Relaxed structures: Ta2VFe3

In Ta2VFe3, one V atom in 4 was replaced by Mn, Zr or W. All runs used one cell of 24 atoms, in which the atoms and the lattice relaxed.

Ta2VFe3 (R-3m), spin-polarized, relaxed in r2SCAN (doubtful):
{"group": "R-3m", "cell": {"a": 4.905, "c": 11.896}, "sites": [["Fe", "9d", 0, 0.5, 0.5], ["Ta", "6c", 0, 0, 0.374], ["V", "3a", 0, 0, 0]]}

Mn substituting for V in Ta2VFe3 (R-3m), 1 in 4, spin-polarized, relaxed in r2SCAN (doubtful):
{"group": "R-3m", "cell": {"a": 9.766, "c": 11.953}, "sites": [["Fe", "18g", 0, 0.25, 0.5], ["Fe", "18h", 0.0831, 0.1661, 0.1681], ["Mn", "3a", 0, 0, 0], ["Ta", "6c", 0, 0, 0.3745], ["Ta", "18h", 0.004, 0.502, 0.6258], ["V", "9e", 0, 0.5, 0]]}

Mn substituting for V in Ta2VFe3 (R-3m), 1 in 4, spin-polarized, relaxed in PBEsol:
{"group": "R-3m", "cell": {"a": 9.667, "c": 11.361}, "sites": [["Fe", "18g", 0, 0.25, 0.5], ["Fe", "18h", 0.0823, 0.1646, 0.167], ["Mn", "3a", 0, 0, 0], ["Ta", "6c", 0, 0, 0.3735], ["Ta", "18h", 0.0035, 0.5017, 0.6257], ["V", "9e", 0, 0.5, 0]]}

Zr substituting for V in Ta2VFe3 (R-3m), 1 in 4, spin-polarized, relaxed in r2SCAN (doubtful):
{"group": "R-3m", "cell": {"a": 9.889, "c": 12.03}, "sites": [["Fe", "18g", 0, 0.2493, 0.5], ["Fe", "18h", 0.085, 0.17, 0.1723], ["Ta", "6c", 0, 0, 0.3764], ["Ta", "18h", 0.007, 0.5035, 0.3738], ["V", "9e", 0, 0.5, 0], ["Zr", "3a", 0, 0, 0]]}

Zr substituting for V in Ta2VFe3 (R-3m), 1 in 4, spin-polarized, relaxed in PBEsol:
{"group": "R-3m", "cell": {"a": 9.805, "c": 11.444}, "sites": [["Fe", "18g", 0, 0.25, 0.5], ["Fe", "18h", 0.0854, 0.1708, 0.1748], ["Ta", "6c", 0, 0, 0.3775], ["Ta", "18h", 0.0069, 0.5035, 0.3743], ["V", "9e", 0, 0.5, 0], ["Zr", "3a", 0, 0, 0]]}

W substituting for V in Ta2VFe3 (R-3m), 1 in 4, spin-polarized, relaxed in r2SCAN (doubtful):
{"group": "R-3m", "cell": {"a": 9.831, "c": 11.987}, "sites": [["Fe", "18g", 0, 0.2496, 0.5], ["Fe", "18h", 0.0841, 0.1681, 0.1702], ["Ta", "6c", 0, 0, 0.3748], ["Ta", "18h", 0.0001, 0.5001, 0.3739], ["V", "9e", 0, 0.5, 0], ["W", "3a", 0, 0, 0]]}

W substituting for V in Ta2VFe3 (R-3m), 1 in 4, spin-polarized, relaxed in PBEsol:
{"group": "R-3m", "cell": {"a": 9.75, "c": 11.413}, "sites": [["Fe", "18g", 0, 0.2497, 0.5], ["Fe", "18h", 0.0844, 0.1688, 0.1712], ["Ta", "6c", 0, 0, 0.3751], ["Ta", "18h", 0.0019, 0.501, 0.374], ["V", "9e", 0, 0.5, 0], ["W", "3a", 0, 0, 0]]}
